Tetragonal ZnSc2InN from first principles

ZnSc2InN was modelled from MgSc2InN (P4/mmm) by replacing Mg by Zn.

How was it computed?
We optimised the atoms and lattice with plane-wave PBEsol, keeping the symmetry. For comparison we relaxed it with the hybrid HSE06.

Computing times, on virtual CPUs of a shared AMD EPYC server
Method | k-points | One run
PBEsol | 9×9×9 | 17 s on 1 CPU
r2SCAN | 9×9×9 | 35 s on 1 CPU
HSE06 | 7×7×7 | 48 s on 2 CPUs
One run is the wall time to compute the 5-atom cell from scratch, at fixed geometry with those k-points, plus any analysis of its bands, orbitals and charges, which differs between methods.

In a related crystal, the Drude plasma energy (mean over directions) still moved with a finer grid through the Fermi surface. The plasma energy is the unscreened one, from the bands' slopes on the Fermi surface, which was sampled on a fine grid of its own, and not on the k-mesh. It is not the plasmon's energy, which is shifted by transitions between bands. Among metals that have been measured, Drude fits to optical data mostly come within 10% of such values for simple and noble metals. They are up to about 40% lower for transition metals and their compounds, and lower still for strongly correlated ones. The mean over directions is a root mean square. The resistivity is only the part that phonons cause in a perfect, ordered crystal, by the Boltzmann equation with harmonic phonons and no thermal expansion. In tests, half of 74 compounds measured 1.1 to 2 times r2SCAN's value, or 1.2 to 2.1 times PBEsol's, in part from their defects. A quarter measured more, carbides often several times as much, and a few about a third less than was computed. The mean over directions is the inverse of the mean conductivity, and is near a polycrystal's value. HSE06 tends to make a metal's bands too wide and its moments too large, so a GGA is often nearer to measurement.

Where are the atoms?
The crystal is tetragonal (P4/mmm). Its primitive cell in POSCAR format:
ZnSc2InN
1.0
4.3652 0 0
0 4.3652 0
0 0 4.2688
N Zn Sc In
1 1 2 1
Direct
0 0 0.5
0 0 0
0 0.5 0.5
0.5 0 0.5
0.5 0.5 0

What is known of its stability?
At 0 K, PBEsol finds no imaginary vibration in a supercell of 135 atoms, though the machine-learned potential MACE-MPA-0 finds it unstable, with imaginary vibration in a supercell of 40 atoms (down to 25i cm⁻¹).

What does the calculation predict?
Property | Method and value
Formation energy (eV/atom) | PBEsol gives −0.805, HSE06 gives −0.811
Volume per atom (Å³) | PBEsol gives 16.27, HSE06 gives 16.81
Resistivity from phonons at 300 K (mean over directions), in μΩ cm | PBEsol gives 35.9
Drude plasma energy (mean over directions), in eV | PBEsol gives 3.49

It has no band gap in PBEsol, and the states at the Fermi level are mainly Sc d. It has none in HSE06 either. r2SCAN in a DFT program disagrees on the resistivity from phonons at 300 K (mean over directions), giving 55.9 μΩ cm.